Relaxed structures: HfSeTe

Biaxial strain was applied to a sheet of HfSeTe in its plane. Positive strain is tensile. Only the atoms relaxed in the strained cells.

A sheet of HfSeTe, +1.2% biaxial strain in its plane, relaxed in PBE (VASP):
3
Lattice="3.9036 0 0 -1.9518 3.3806 0 0 0 16.3932" pbc="T T F"
Se 0 2.254 6.545
Hf 0 0 8.004
Te 1.952 1.127 9.843

A sheet of HfSeTe, +2.4% biaxial strain in its plane, relaxed in PBE (VASP):
3
Lattice="3.9499 0 0 -1.9749 3.4207 0 0 0 16.3932" pbc="T T F"
Se 0 2.28 6.567
Hf 0 0 8.002
Te 1.975 1.14 9.822

A sheet of HfSeTe, +4.8% biaxial strain in its plane, relaxed in PBE (VASP):
3
Lattice="4.0424 0 0 -2.0212 3.5009 0 0 0 16.3932" pbc="T T F"
Se 0 2.334 6.612
Hf 0 0 7.999
Te 2.021 1.167 9.782
